Relaxed structures: In3GaSe4

One point defect at a time was put into In3GaSe4: In vacancy (site 3 of 3); Ga interstitial. The perfect cell has 32 atoms. Its lattice was held, and the atoms relaxed.

A neutral Ga interstitial in In3GaSe4 (P3m1), 32-atom cell, relaxed in PBE+D3(BJ) (VASP):
{"group": "P3m1", "cell": {"a": 7.924, "c": 16.598}, "sites": [["Ga", "1a", 0, 0, 0.1735], ["Ga", "1b", "1/3", "2/3", 0.0059], ["Ga", "3d", 0.5037, 0.0073, 0.1714], ["In", "1a", 0, 0, 0.3315], ["In", "1c", "2/3", "1/3", 0.6554], ["In", "1c", "2/3", "1/3", 0.8229], ["In", "3d", 0.1632, 0.3265, 0.8309], ["In", "3d", 0.1656, 0.3311, 0.6632], ["In", "3d", 0.5011, 0.0021, 0.3295], ["Se", "1a", 0, 0, 0.5822], ["Se", "1a", 0, 0, 0.9162], ["Se", "1c", "2/3", "1/3", 0.101], ["Se", "1c", "2/3", "1/3", 0.4106], ["Se", "3d", 0.0061, 0.503, 0.582], ["Se", "3d", 0.1662, 0.3323, 0.107], ["Se", "3d", 0.1675, 0.3351, 0.4091], ["Se", "3d", 0.5025, 0.005, 0.9097]]}
